Relaxed structures: Ga3AlN2P2

In Ga3AlN2P2, one Al atom in 4 was replaced by B, Hg or Pb. All runs used one cell of 32 atoms, in which the atoms and the lattice relaxed.

Ga3AlN2P2 (Amm2), relaxed in r2SCAN+rVV10:
{"group": "Amm2", "cell": {"a": 3.498, "b": 7.053, "c": 9.845}, "sites": [["Al", "2b", 0.5, 0, 0.5301], ["Ga", "2b", 0.5, 0, 0.0182], ["Ga", "4d", 0, 0.2473, 0.2281], ["N", "2a", 0, 0, 0.123], ["N", "2a", 0, 0, 0.6207], ["P", "4e", 0.5, 0.2453, 0.3758]]}

B substituting for Al in Ga3AlN2P2 (Amm2), 1 in 4, relaxed in r2SCAN:
{"group": "Imm2", "cell": {"a": 7.01, "b": 13.831, "c": 9.788}, "sites": [["Al", "2a", 0, 0, 0.5335], ["Al", "4d", 0, 0.2521, 0.5264], ["B", "2b", 0, 0.5, 0.5214], ["Ga", "2a", 0, 0, 0.0157], ["Ga", "2b", 0, 0.5, 0.0193], ["Ga", "4d", 0, 0.2509, 0.0199], ["Ga", "8e", 0.2447, 0.3767, 0.2343], ["Ga", "8e", 0.2491, 0.3802, 0.7215], ["N", "4d", 0, 0.1246, 0.1215], ["N", "4d", 0, 0.125, 0.6268], ["N", "4d", 0, 0.3756, 0.1262], ["N", "4d", 0, 0.3916, 0.6068], ["P", "4c", 0.2241, 0.5, 0.3914], ["P", "4c", 0.2438, 0, 0.3786], ["P", "8e", 0.2485, 0.2463, 0.373]]}

B substituting for Al in Ga3AlN2P2 (Amm2), 1 in 4, relaxed in PBEsol:
{"group": "Imm2", "cell": {"a": 7.0, "b": 13.805, "c": 9.769}, "sites": [["Al", "2a", 0, 0, 0.535], ["Al", "4d", 0, 0.2526, 0.5277], ["B", "2b", 0, 0.5, 0.5231], ["Ga", "2a", 0, 0, 0.0145], ["Ga", "2b", 0, 0.5, 0.0192], ["Ga", "4d", 0, 0.2511, 0.0197], ["Ga", "8e", 0.2445, 0.3768, 0.2342], ["Ga", "8e", 0.2493, 0.3805, 0.7205], ["N", "4d", 0, 0.1245, 0.1207], ["N", "4d", 0, 0.1253, 0.6278], ["N", "4d", 0, 0.3756, 0.126], ["N", "4d", 0, 0.3932, 0.6061], ["P", "4c", 0.2223, 0.5, 0.392], ["P", "4c", 0.243, 0, 0.3789], ["P", "8e", 0.248, 0.246, 0.3729]]}

B substituting for Al in Ga3AlN2P2 (Amm2), 1 in 4, relaxed in r2SCAN+rVV10:
{"group": "Imm2", "cell": {"a": 6.994, "b": 13.802, "c": 9.763}, "sites": [["Al", "2b", 0, 0.5, 0.4663], ["Al", "4d", 0, 0.2478, 0.4733], ["B", "2a", 0, 0, 0.4784], ["Ga", "2a", 0, 0, 0.9806], ["Ga", "2b", 0, 0.5, 0.9844], ["Ga", "4d", 0, 0.249, 0.98], ["Ga", "8e", 0.2448, 0.1233, 0.7658], ["Ga", "8e", 0.249, 0.1198, 0.2788], ["N", "4d", 0, 0.1083, 0.3932], ["N", "4d", 0, 0.1244, 0.8738], ["N", "4d", 0, 0.3749, 0.373], ["N", "4d", 0, 0.3754, 0.8786], ["P", "4c", 0.224, 0, 0.6086], ["P", "4c", 0.2438, 0.5, 0.6214], ["P", "8e", 0.2484, 0.2538, 0.627]]}

Hg substituting for Al in Ga3AlN2P2 (Amm2), 1 in 4, spin-polarized, relaxed in r2SCAN:
{"group": "Imm2", "cell": {"a": 6.928, "b": 14.199, "c": 10.128}, "sites": [["Al", "2a", 0, 0, 0.5261], ["Al", "4d", 0, 0.2461, 0.5328], ["Ga", "2a", 0, 0, 0.0307], ["Ga", "2b", 0, 0.5, 0.0179], ["Ga", "4d", 0, 0.2475, 0.0189], ["Ga", "8e", 0.2473, 0.3717, 0.7332], ["Ga", "8e", 0.2494, 0.3737, 0.2245], ["Hg", "2b", 0, 0.5, 0.5198], ["N", "4d", 0, 0.1233, 0.6152], ["N", "4d", 0, 0.1252, 0.1263], ["N", "4d", 0, 0.3555, 0.6374], ["N", "4d", 0, 0.3741, 0.1205], ["P", "4c", 0.231, 0, 0.862], ["P", "4c", 0.2469, 0, 0.3716], ["P", "8e", 0.2417, 0.253, 0.3763]]}

Hg substituting for Al in Ga3AlN2P2 (Amm2), 1 in 4, spin-polarized, relaxed in PBEsol:
{"group": "Imm2", "cell": {"a": 6.906, "b": 14.178, "c": 10.12}, "sites": [["Al", "2a", 0, 0, 0.5276], ["Al", "4d", 0, 0.2466, 0.5333], ["Ga", "2a", 0, 0, 0.0311], ["Ga", "2b", 0, 0.5, 0.0182], ["Ga", "4d", 0, 0.2477, 0.0189], ["Ga", "8e", 0.2479, 0.372, 0.7331], ["Ga", "8e", 0.2494, 0.3737, 0.2242], ["Hg", "2b", 0, 0.5, 0.5199], ["N", "4d", 0, 0.1236, 0.6155], ["N", "4d", 0, 0.1253, 0.1263], ["N", "4d", 0, 0.3571, 0.637], ["N", "4d", 0, 0.3741, 0.1202], ["P", "4c", 0.2312, 0, 0.8621], ["P", "4c", 0.2461, 0, 0.3719], ["P", "8e", 0.2414, 0.253, 0.3759]]}

Hg substituting for Al in Ga3AlN2P2 (Amm2), 1 in 4, spin-polarized, relaxed in r2SCAN+rVV10:
{"group": "Imm2", "cell": {"a": 6.908, "b": 14.166, "c": 10.104}, "sites": [["Al", "2b", 0, 0.5, 0.4736], ["Al", "4d", 0, 0.2539, 0.4671], ["Ga", "2a", 0, 0, 0.9819], ["Ga", "2b", 0, 0.5, 0.9694], ["Ga", "4d", 0, 0.2524, 0.981], ["Ga", "8e", 0.2476, 0.1283, 0.2669], ["Ga", "8e", 0.2494, 0.1263, 0.7756], ["Hg", "2a", 0, 0, 0.4792], ["N", "4d", 0, 0.1259, 0.8796], ["N", "4d", 0, 0.1443, 0.3626], ["N", "4d", 0, 0.3748, 0.8738], ["N", "4d", 0, 0.3767, 0.3847], ["P", "4c", 0.2315, 0.5, 0.1379], ["P", "4c", 0.2468, 0.5, 0.6284], ["P", "8e", 0.2417, 0.247, 0.6238]]}

Pb substituting for Al in Ga3AlN2P2 (Amm2), 1 in 4, spin-polarized, relaxed in r2SCAN:
{"group": "Imm2", "cell": {"a": 7.078, "b": 14.31, "c": 9.985}, "sites": [["Al", "2b", 0, 0.5, 0.4744], ["Al", "4d", 0, 0.2576, 0.4686], ["Ga", "2a", 0, 0, 0.9849], ["Ga", "2b", 0, 0.5, 0.9755], ["Ga", "4d", 0, 0.2523, 0.9838], ["Ga", "8e", 0.2465, 0.1265, 0.7768], ["Ga", "8e", 0.2482, 0.3702, 0.7656], ["N", "4d", 0, 0.1257, 0.8808], ["N", "4d", 0, 0.1496, 0.3597], ["N", "4d", 0, 0.3748, 0.875], ["N", "4d", 0, 0.3784, 0.3839], ["P", "4c", 0.2339, 0.5, 0.1388], ["P", "4c", 0.2467, 0.5, 0.6287], ["P", "8e", 0.2419, 0.2463, 0.6221], ["Pb", "2a", 0, 0, 0.4688]]}

Pb substituting for Al in Ga3AlN2P2 (Amm2), 1 in 4, spin-polarized, relaxed in PBEsol:
{"group": "Imm2", "cell": {"a": 7.072, "b": 14.272, "c": 9.965}, "sites": [["Al", "2a", 0, 0, 0.5275], ["Al", "4d", 0, 0.2439, 0.5321], ["Ga", "2a", 0, 0, 0.0286], ["Ga", "2b", 0, 0.5, 0.016], ["Ga", "4d", 0, 0.2478, 0.017], ["Ga", "8e", 0.2469, 0.3729, 0.2222], ["Ga", "8e", 0.2478, 0.1292, 0.2345], ["N", "4d", 0, 0.1225, 0.6167], ["N", "4d", 0, 0.1253, 0.1259], ["N", "4d", 0, 0.3548, 0.6385], ["N", "4d", 0, 0.3743, 0.1193], ["P", "4c", 0.228, 0, 0.8606], ["P", "4c", 0.2461, 0, 0.3723], ["P", "8e", 0.242, 0.2537, 0.3779], ["Pb", "2b", 0, 0.5, 0.5253]]}

Pb substituting for Al in Ga3AlN2P2 (Amm2), 1 in 4, spin-polarized, relaxed in r2SCAN+rVV10:
{"group": "Imm2", "cell": {"a": 7.06, "b": 14.278, "c": 9.956}, "sites": [["Al", "2a", 0, 0, 0.5258], ["Al", "4d", 0, 0.2425, 0.5315], ["Ga", "2a", 0, 0, 0.025], ["Ga", "2b", 0, 0.5, 0.0154], ["Ga", "4d", 0, 0.2478, 0.0165], ["Ga", "8e", 0.2465, 0.3735, 0.223], ["Ga", "8e", 0.248, 0.1298, 0.2343], ["N", "4d", 0, 0.1216, 0.6162], ["N", "4d", 0, 0.1252, 0.125], ["N", "4d", 0, 0.3508, 0.6403], ["N", "4d", 0, 0.3743, 0.1191], ["P", "4c", 0.2337, 0, 0.8613], ["P", "4c", 0.2467, 0, 0.3713], ["P", "8e", 0.242, 0.2538, 0.3778], ["Pb", "2b", 0, 0.5, 0.5313]]}
